Relaxed structures: HfNiZn11

One point defect at a time was put into HfNiZn11: C interstitial; O interstitial. The perfect cell has 26 atoms. Its lattice was held, and the atoms relaxed.

HfNiZn11 (P-1), relaxed in r2SCAN:
{"group": "P-1", "cell": {"a": 4.964, "b": 6.536, "c": 6.586, "alpha": 81.79, "beta": 67.86, "gamma": 67.74}, "sites": [["Hf", "1a", 0, 0, 0], ["Ni", "1c", 0, 0.5, 0], ["Zn", "1b", 0, 0, 0.5], ["Zn", "1e", 0.5, 0.5, 0], ["Zn", "1f", 0.5, 0, 0.5], ["Zn", "2i", 0.0081, 0.3551, 0.6586], ["Zn", "2i", 0.2834, 0.2144, 0.2088], ["Zn", "2i", 0.3342, 0.645, 0.6585], ["Zn", "2i", 0.4925, 0.2143, 0.7913]]}

HfNiZn11 (P-1), relaxed in PBEsol:
{"group": "P-1", "cell": {"a": 4.945, "b": 6.507, "c": 6.56, "alpha": 81.79, "beta": 67.86, "gamma": 67.73}, "sites": [["Hf", "1a", 0, 0, 0], ["Ni", "1c", 0, 0.5, 0], ["Zn", "1b", 0, 0, 0.5], ["Zn", "1e", 0.5, 0.5, 0], ["Zn", "1f", 0.5, 0, 0.5], ["Zn", "2i", 0.007, 0.3546, 0.6587], ["Zn", "2i", 0.2839, 0.214, 0.2086], ["Zn", "2i", 0.3336, 0.6452, 0.6587], ["Zn", "2i", 0.4922, 0.214, 0.7914]]}

HfNiZn11 (P-1), relaxed in r2SCAN+rVV10:
{"group": "P-1", "cell": {"a": 4.94, "b": 6.509, "c": 6.557, "alpha": 81.81, "beta": 67.87, "gamma": 67.77}, "sites": [["Hf", "1a", 0, 0, 0], ["Ni", "1c", 0, 0.5, 0], ["Zn", "1b", 0, 0, 0.5], ["Zn", "1e", 0.5, 0.5, 0], ["Zn", "1f", 0.5, 0, 0.5], ["Zn", "2i", 0.007, 0.3551, 0.658], ["Zn", "2i", 0.2838, 0.2144, 0.2089], ["Zn", "2i", 0.3343, 0.6448, 0.658], ["Zn", "2i", 0.4924, 0.2144, 0.791]]}

A neutral C interstitial in HfNiZn11 (P-1), 26-atom cell, relaxed in r2SCAN:
27
Lattice="-2.4608 0 6.0552 2.4821 -6.1008 -0.0062 7.4676 0 6.0306" pbc="T T T"
Zn 2.435 -4.038 2.082
Ni 1.286 -6.078 2.951
Zn 1.273 0 3.021
Ni 3.742 -0.023 3.085
Zn 0.09 -4.033 3.873
Zn 5.059 -4.017 3.955
Zn 2.594 -2.063 3.954
Zn 2.512 -4.643 4.58
Zn -0.018 -1.456 4.566
Zn 7.439 -4.834 4.732
Zn 5.006 -1.246 4.782
Zn 1.284 -3.05 6.046
Zn 6.248 -3.05 6.033
Hf -2.178 -0.015 6.022
C 0.043 0 6.049
Hf 4.745 -6.086 6.069
Zn 3.761 -2.964 6.069
Zn 7.49 -4.855 7.284
Zn 5.057 -1.267 7.334
Zn 2.585 -4.645 7.525
Zn 0.055 -1.458 7.511
Zn 7.436 -2.084 8.112
Zn 4.988 -4.019 8.195
Zn 2.478 -2.068 8.218
Zn 3.776 0 9.064
Zn 5.047 -2.082 9.927
Zn 6.274 -3.137 12.052

A neutral C interstitial in HfNiZn11 (P-1), 26-atom cell, relaxed in PBEsol:
27
Lattice="-2.4511 0 6.0275 2.4724 -6.0762 -0.0061 7.4386 0 6.0032" pbc="T T T"
Zn 2.428 -4.022 2.071
Ni 1.279 -6.053 2.942
Zn 1.268 0 3.007
Ni 3.729 -0.023 3.066
Zn 0.087 -4.016 3.856
Zn 5.037 -4.002 3.938
Zn 2.581 -2.054 3.938
Zn -0.017 -1.449 4.548
Zn 2.503 -4.625 4.562
Zn 7.411 -4.813 4.71
Zn 4.986 -1.239 4.763
Hf 4.733 -6.06 6.042
Zn 1.279 -3.038 6.018
Zn 3.747 -2.956 6.041
Zn 6.224 -3.038 6.006
Hf -2.175 -0.016 5.994
C 0.043 0 6.021
Zn 7.462 -4.837 7.248
Zn 5.037 -1.263 7.301
Zn 2.574 -4.627 7.487
Zn 0.055 -1.451 7.474
Zn 7.41 -2.075 8.074
Zn 4.971 -4.003 8.156
Zn 2.471 -2.061 8.18
Zn 3.762 0 9.023
Zn 5.025 -2.073 9.883
Zn 6.249 -3.12 11.998

A neutral C interstitial in HfNiZn11 (P-1), 26-atom cell, relaxed in r2SCAN+rVV10:
27
Lattice="-2.4484 0 6.0313 2.47 -6.0739 -0.006 7.4315 0 6.0075" pbc="T T T"
Zn 2.423 -4.017 2.076
Ni 1.281 -6.053 2.941
Zn 1.267 0 3.009
Ni 3.723 -0.021 3.072
Zn 0.085 -4.013 3.857
Zn 5.035 -3.993 3.938
Zn 2.581 -2.057 3.937
Zn -0.017 -1.45 4.549
Zn 2.5 -4.622 4.562
Zn 7.406 -4.813 4.715
Zn 4.982 -1.241 4.764
Hf 4.735 -6.058 6.044
Zn 1.278 -3.037 6.022
Zn 3.742 -2.952 6.045
Zn 6.218 -3.037 6.01
Hf -2.179 -0.016 5.999
C 0.043 0 6.025
Zn 7.453 -4.833 7.256
Zn 5.03 -1.261 7.305
Zn 2.572 -4.623 7.495
Zn 0.055 -1.452 7.482
Zn 7.401 -2.08 8.082
Zn 4.968 -3.998 8.163
Zn 2.471 -2.061 8.187
Zn 3.759 0 9.029
Zn 5.019 -2.076 9.888
Zn 6.245 -3.122 12.007

A neutral O interstitial in HfNiZn11 (P-1), 26-atom cell, relaxed in r2SCAN:
27
Lattice="-2.4608 0 6.0552 2.4821 -6.1008 -0.0062 7.4676 0 6.0306" pbc="T T T"
Zn 2.421 -4.003 2.001
Zn 3.669 -6.019 2.891
Ni 1.246 -6.011 2.972
Zn 2.139 -2.251 3.726
Zn 5.045 -3.913 3.799
Zn 0.075 -3.985 3.857
Zn 7.579 -4.726 4.635
Zn 5.322 -1.36 4.617
O 3.367 -0.96 4.647
Zn 2.506 -4.738 4.675
Zn 0.002 -1.135 4.772
Hf 4.955 -6.002 6.049
Zn 6.206 -3.154 6.037
Zn 1.216 -3.056 6.029
Zn 3.768 -3.058 6.025
Zn -1.265 -2.907 6.028
Zn 7.55 -4.853 7.204
Zn 2.499 -4.798 7.284
Zn 5.097 -1.281 7.295
Zn 0.083 -1.25 7.337
Zn 2.498 -2.037 8.089
Zn 7.425 -2.025 8.137
Zn 4.935 -3.936 8.21
Zn 6.26 -6.053 8.928
Ni 3.762 -5.997 9.007
Zn 5.245 -2.033 9.854
Hf 7.503 -6.073 11.994

A neutral O interstitial in HfNiZn11 (P-1), 26-atom cell, relaxed in PBEsol:
27
Lattice="-2.4511 0 6.0275 2.4724 -6.0762 -0.0061 7.4386 0 6.0032" pbc="T T T"
Zn 2.426 -4 1.981
Zn 3.664 -6.001 2.885
Ni 1.242 -5.987 2.965
Zn 2.131 -2.255 3.694
Zn 0.068 -3.97 3.842
Zn 5.021 -3.898 3.786
Zn 7.546 -4.714 4.622
Zn 5.314 -1.349 4.603
O 3.352 -0.966 4.627
Zn 2.499 -4.719 4.656
Zn 0.006 -1.131 4.752
Hf 4.939 -5.971 6.024
Zn 6.175 -3.151 6.018
Zn 1.21 -3.044 5.995
Zn 3.746 -3.028 5.991
Zn -1.265 -2.888 6.002
Zn 2.491 -4.779 7.245
Zn 7.532 -4.83 7.173
Zn 5.077 -1.269 7.255
Zn 0.088 -1.242 7.3
Zn 2.481 -2.026 8.056
Zn 7.392 -2.015 8.099
Zn 4.901 -3.915 8.174
Zn 6.231 -6.022 8.879
Ni 3.749 -5.974 8.969
Zn 5.221 -2.023 9.811
Hf 7.481 -6.05 11.937

A neutral O interstitial in HfNiZn11 (P-1), 26-atom cell, relaxed in r2SCAN+rVV10:
27
Lattice="-2.4484 0 6.0313 2.47 -6.0739 -0.006 7.4315 0 6.0075" pbc="T T T"
Zn 2.419 -3.986 1.992
Zn 3.656 -5.995 2.882
Ni 1.24 -5.984 2.963
Zn 2.125 -2.246 3.705
Zn 0.069 -3.963 3.842
Zn 5.022 -3.898 3.787
Zn 7.536 -4.709 4.622
Zn 5.302 -1.35 4.6
O 3.35 -0.969 4.63
Zn 2.497 -4.716 4.657
Zn 0.003 -1.132 4.753
Hf 4.931 -5.973 6.028
Zn 6.176 -3.136 6.015
Zn 1.211 -3.043 6.003
Zn 3.748 -3.034 5.994
Zn -1.258 -2.897 6.004
Zn 7.514 -4.824 7.182
Zn 2.491 -4.775 7.255
Zn 5.069 -1.27 7.264
Zn 0.083 -1.245 7.306
Zn 2.489 -2.032 8.059
Zn 7.387 -2.019 8.105
Zn 4.908 -3.915 8.176
Zn 6.229 -6.022 8.893
Ni 3.744 -5.977 8.975
Zn 5.216 -2.027 9.817
Hf 7.47 -6.044 11.949
